Relaxed structures: As

One point defect at a time was put into pure As: As vacancy; As interstitial. The perfect cell has 24 atoms. Its lattice was held, and the atoms relaxed.

A neutral As vacancy in As (Cmce), 24-atom cell, relaxed in PBE+D3(BJ) (VASP):
23
Lattice="0 0 -8.5337 5.6184 -5.4236 4.2668 -5.6184 -5.4236 -4.2668" pbc="T T T"
As -3.746 -6.711 -11.003
As -3.746 -4.257 -10.56
As -1.907 -4.188 -8.815
As -0.057 -1.217 -8.384
As -1.889 -6.612 -8.261
As 0.185 -6.519 -6.888
As -3.746 -6.552 -6.547
As 0.006 -4.153 -6.183
As -3.746 -4.104 -6.066
As 0.034 -9.612 -4.548
As 1.873 -4.142 -4.514
As -1.838 -4.178 -4.415
As -1.816 -6.641 -4.117
As 1.873 -6.586 -4.061
As 0.016 -1.189 -3.994
As 0.018 -6.643 -2.373
As 3.728 -6.643 -2.373
As 0.108 -4.242 -1.74
As 3.638 -4.242 -1.74
As -0.035 -9.602 -0.148
As 1.873 -4.813 0.102
As 3.561 -6.519 1.646
As 3.74 -4.153 2.35

A neutral As interstitial in As (Cmce), 24-atom cell, relaxed in PBE+D3(BJ) (VASP):
25
Lattice="0 0 -8.5337 5.6184 -5.4236 4.2668 -5.6184 -5.4236 -4.2668" pbc="T T T"
As -3.748 -6.593 -10.816
As -3.748 -4.13 -10.553
As -1.773 -4.005 -8.926
As -1.68 -6.503 -8.611
As 0.016 -1.133 -8.3
As -3.748 -5.99 -7.327
As -0.089 -6.639 -6.618
As -0.003 -4.146 -6.302
As -3.748 -3.764 -6.104
As -0.105 -9.429 -4.659
As 1.87 -4.028 -4.603
As -1.809 -4.101 -4.516
As -0.198 -1.079 -4.345
As 1.87 -6.503 -4.192
As -1.895 -6.556 -4.034
As 0.102 -6.721 -2.411
As 3.638 -6.721 -2.411
As 0.129 -4.216 -2.022
As 3.612 -4.216 -2.022
As 1.87 -2.115 -1.287
As -0.069 -9.525 -0.249
As 1.87 -4.54 -0.178
As 1.87 -6.95 0.327
As 3.829 -6.639 1.916
As 3.744 -4.146 2.232
